Trigonal In8PAs7 from first principles

The starting structure is that of InAs (Pa-3), with 1/8 of the As replaced by P in one ordered arrangement.

Structure relaxed by PBE in the program VASP. Relaxed separately: the machine-learned potential PET-OMat-S+D3(BJ).

Computing times, on virtual CPUs of a shared server
Method | k-points | One run
PBE (VASP) | 4×4×4 | 2.9 min on 2 CPUs
PET-OMat-S+D3(BJ) | n/a | under 1 s on 1 CPU
One run is the wall time to compute the 16-atom cell from scratch, at fixed geometry with those k-points, plus any analysis of its bands, orbitals and charges, which differs between methods.

The formation energy's elemental references include orthorhombic P.

The crystal is trigonal, R3 (No. 146, hexagonal axes), with a = 10.635 Å, c = 13.063 Å. Its sites are P 3a (0, 0, 0.1417); As 9b (0.0749, 0.4207, 0.2885), 3a (0, 0, 0.8631), 9b (0.3159, 0.4071, 0.0445); In 3a (0, 0, 0.3381), 9b (0.6159, 0.0581, 0.2188), 3a (0, 0, 0.6603), 9b (0.0456, 0.2653, 0.1139).

Property | Method and value
Formation energy (eV/atom) | PBE gives −0.125, PET-OMat-S+D3(BJ) gives −0.093
Volume per atom (Å³) | PBE gives 26.65, PET-OMat-S+D3(BJ) gives 25.47
Bulk modulus (GPa) | PET-OMat-S+D3(BJ) gives 55

It has no band gap in PBE. The tight-binding model GFN1-xTB has no result, as it failed a test of convergence.

At 0 K, PET-OMat-S+D3(BJ) finds no imaginary vibration at the zone centre.